Relaxed structures: GeTiO3

In GeTiO3, every Ti atom was replaced by Si, Sn or Hf. Each began in the structure of GeTiO3, and the atoms and the lattice relaxed within its symmetry.

GeSiO3 (Pm-3m), unstable to distortion according to a learned potential, relaxed in PBEsol (Quantum ESPRESSO):
{"group": "Pm-3m", "cell": {"a": 3.576}, "sites": [["Ge", "1a", 0, 0, 0], ["O", "3c", 0, 0.5, 0.5], ["Si", "1b", 0.5, 0.5, 0.5]]}

GeHfO3 (Pm-3m), unstable to distortion according to a learned potential, relaxed in PBEsol (Quantum ESPRESSO):
{"group": "Pm-3m", "cell": {"a": 4.065}, "sites": [["Ge", "1a", 0, 0, 0], ["Hf", "1b", 0.5, 0.5, 0.5], ["O", "3c", 0, 0.5, 0.5]]}

GeHfO3 (Pm-3m), held on the lattice of GeTiO3, relaxed in PBEsol (Quantum ESPRESSO):
{"group": "Pm-3m", "cell": {"a": 3.839}, "sites": [["Ge", "1a", 0, 0, 0], ["Hf", "1b", 0.5, 0.5, 0.5], ["O", "3c", 0, 0.5, 0.5]]}
